Relaxed structures: MgZnLa2In2

The Zn and Mg atoms of MgZnLa2In2 were arranged in different patterns on the sites that they share. All patterns used one cell of 12 atoms with 4 of these sites, and the atoms and the lattice relaxed.

MgZnLa2In2 (C2/m), relaxed in r2SCAN:
{"group": "C2/m", "cell": {"a": 6.402, "b": 16.225, "c": 4.412, "beta": 133.55}, "sites": [["In", "4g", 0, 0.3837, 0], ["La", "4g", 0, 0.1656, 0], ["Mg", "2c", 0, 0, 0.5], ["Zn", "2d", 0, 0.5, 0.5]]}

MgZnLa2In2 (started in C2/m), relaxed in PBEsol (doubtful: it relaxed to a cell whose proportions differ from the given one's by over 8%):
{"group": "Immm", "cell": {"a": 4.336, "b": 4.586, "c": 15.987}, "sites": [["In", "4i", 0, 0, 0.3834], ["La", "4i", 0, 0, 0.169], ["Mg", "2b", 0, 0.5, 0.5], ["Zn", "2d", 0, 0.5, 0]]}

MgZnLa2In2 (C2/m), relaxed in r2SCAN+SOC:
{"group": "C2/m", "cell": {"a": 6.399, "b": 16.219, "c": 4.412, "beta": 133.57}, "sites": [["In", "4g", 0, 0.3837, 0], ["La", "4g", 0, 0.1656, 0], ["Mg", "2c", 0, 0, 0.5], ["Zn", "2d", 0, 0.5, 0.5]]}

MgZnLa2In2 (Cmcm), relaxed in PBEsol (doubtful: it relaxed to a cell whose proportions differ from the given one's by over 8%):
{"group": "Cmcm", "cell": {"a": 15.856, "b": 6.336, "c": 6.351}, "sites": [["In", "8g", 0.117, 0.259, 0.25], ["La", "8g", 0.1683, 0.2516, 0.75], ["Mg", "4a", 0, 0, 0], ["Zn", "4b", 0, 0.5, 0]]}

MgZnLa2In2 (Cmcm), relaxed in r2SCAN+SOC:
{"group": "Cmcm", "cell": {"a": 16.117, "b": 6.419, "c": 6.441}, "sites": [["In", "8g", 0.1172, 0.2559, 0.25], ["La", "8g", 0.1647, 0.2539, 0.75], ["Mg", "4a", 0, 0, 0], ["Zn", "4b", 0, 0.5, 0]]}

MgZnLa2In2 (Cmme), relaxed in PBEsol (doubtful: it relaxed to a cell whose proportions differ from the given one's by over 8%):
{"group": "Cmme", "cell": {"a": 6.352, "b": 15.858, "c": 6.337}, "sites": [["In", "8m", 0, 0.1329, 0.2426], ["La", "8m", 0, 0.0819, 0.7538], ["Mg", "4f", 0.25, 0.25, 0.5], ["Zn", "4e", 0.25, 0.25, 0]]}

MgZnLa2In2 (Cmme), relaxed in r2SCAN+SOC:
{"group": "Cmme", "cell": {"a": 6.441, "b": 16.126, "c": 6.419}, "sites": [["In", "8m", 0, 0.1328, 0.2456], ["La", "8m", 0, 0.0854, 0.7559], ["Mg", "4f", 0.25, 0.25, 0.5], ["Zn", "4e", 0.25, 0.25, 0]]}
